Crystal record: Cr2PGe (P-6m2)

Cr2PGe was built from Cr2PAs (P-6m2; itself made from CrAs by substitution) by replacing As by Ge.

We optimised the atoms and lattice with plane-wave PBE in VASP, keeping the symmetry.

Computing times, on virtual CPUs of a shared server
Method | k-points | One run
PBE (VASP) | 11×11×6 | 35 s on 1 CPU
r2SCAN+rVV10 (VASP) | 11×11×6 | 76 s on 1 CPU
One run is the wall time to compute the 4-atom cell from scratch, at fixed geometry with those k-points, plus any analysis of its bands, orbitals and charges, which differs between methods.

The cell's proportions changed by 37% as it relaxed. The density of states is a broadened average over interpolated bands, and can be 20% or more from the value at the Fermi level itself. The properties listed below are for a state with no moment on Cr. The formation energy's elemental references include orthorhombic P. The Fermi velocity is from interpolated bands, which at times puts it 10 to 20% too low.

The crystal is hexagonal (P-6m2). Its primitive cell in extended XYZ format, in Å:
4
Lattice="3.0279 0 0 -1.5139 2.6222 0 0 0 6.552" pbc="T T T"
P 0 0 0
Cr 1.514 0.874 5.065
Cr 1.514 0.874 1.487
Ge 0 1.748 3.276

Property | PBE
Formation energy (eV/atom) | −0.254
Volume per atom (Å³) | 13.01
Density of states at E_F (states/eV per atom) | 0.66
Mean Fermi velocity (10⁵ m/s) | 2.3

It has no band gap in PBE, and the states at the Fermi level are mainly Cr d. The machine-learned potential MACE-MPA-0 has no result, as it relaxes the parent to another structure.